Crystal record: In7P5As2 (R3m)

The starting structure is that of InP (F-43m), with 2/7 of the P replaced by As in one ordered arrangement.

How was it computed?
VASP relaxed the cell in PBEsol, with PBE PAW potentials (P, As, In_d), a 450 eV cutoff, Gaussian smearing of 0.02 eV. A copy was also relaxed with the machine-learned potential MACE-MPA-0.

Computing times, on virtual CPUs of a shared server
Method | k-points | One run
PBEsol (VASP) | 7×7×7 | 2.5 min on 8 CPUs
MACE-MPA-0 | n/a | under 1 s on 1 CPU
One run is the wall time to compute the 14-atom cell from scratch, at fixed geometry with those k-points, plus any analysis of its bands, orbitals and charges, which differs between methods.

The formation energy's elemental references include orthorhombic P.

What does the calculation predict?
Property | PBEsol | MACE-MPA-0
Band gap (eV) | 0.09 | n/a
Formation energy (eV/atom) | −0.195 | −0.231
Volume per atom (Å³) | 26.18 | 27.51
Bulk modulus (GPa) | n/a | 64

The PBEsol gap is so narrow that the bands may be crossed or inverted.

What is known of its stability?
At 0 K, MACE-MPA-0 finds no imaginary vibration in a supercell of 56 atoms.

Where are the atoms?
The crystal is trigonal, R3m (No. 160, hexagonal axes), with a = 4.199 Å, c = 72.013 Å. Its sites are P 3a (0, 0, 0.0366), 3a (0, 0, 0.7501), 3a (0, 0, 0.4636), 3a (0, 0, 0.1771), 3a (0, 0, 0.3230); As 3a (0, 0, 0.8917), 3a (0, 0, 0.6079); In 3a (0, 0, 0.0012), 3a (0, 0, 0.7147), 3a (0, 0, 0.4282), 3a (0, 0, 0.1417), 3a (0, 0, 0.8552), 3a (0, 0, 0.5715), 3a (0, 0, 0.2877).